Relaxed structures: VNi2

Films of VNi2 with (010) faces were cut to different thicknesses. Each has the bulk's composition, and bare surfaces. The in-plane lattice was held at the bulk's, and all atoms relaxed.

The (010) surface of VNi2 (Immm), 3.6 Å film, spin-polarized, relaxed in PBE (VASP):
6
Lattice="7.6133 0 0 0 2.5361 0 0 0 14.7811" pbc="T T F"
Ni 1.318 1.268 6.497
Ni 6.296 1.268 6.497
V 3.807 1.268 6.693
V 0 0 8.088
Ni 2.489 0 8.284
Ni 5.124 0 8.284

The (010) surface of VNi2 (Immm), 5.3 Å film, spin-polarized, relaxed in PBE (VASP):
9
Lattice="7.6133 0 0 0 2.5361 0 0 0 16.5621" pbc="T T F"
Ni 1.284 1.268 6.521
Ni 6.329 1.268 6.521
V 3.807 1.268 6.586
V 0 0 8.281
Ni 2.529 0 8.281
Ni 5.084 0 8.281
Ni 1.284 1.268 10.041
V 3.807 1.268 9.976
Ni 6.329 1.268 10.041

The (010) surface of VNi2 (Immm), 7.1 Å film, relaxed in PBE (VASP):
12
Lattice="7.6133 0 0 0 2.5361 0 0 0 18.3432" pbc="T T F"
Ni 1.309 1.268 6.5
Ni 6.304 1.268 6.5
V 3.807 1.268 6.619
V 0 0 8.245
Ni 2.532 0 8.285
Ni 5.081 0 8.285
Ni 1.275 1.268 10.058
V 3.807 1.268 10.098
Ni 6.339 1.268 10.058
V 0 0 11.724
Ni 2.497 0 11.843
Ni 5.116 0 11.843

The (010) surface of VNi2 (Immm), 8.9 Å film, relaxed in PBE (VASP):
15
Lattice="7.6133 0 0 0 2.5361 0 0 0 20.1243" pbc="T T F"
Ni 1.308 1.268 6.496
Ni 6.306 1.268 6.496
V 3.807 1.268 6.616
V 0 0 8.248
Ni 2.525 0 8.284
Ni 5.089 0 8.284
Ni 1.265 1.268 10.062
V 3.807 1.268 10.062
Ni 6.348 1.268 10.062
Ni 2.525 0 11.84
Ni 5.089 0 11.84
V 0 0 11.877
V 3.807 1.268 13.508
Ni 1.308 1.268 13.629
Ni 6.306 1.268 13.629
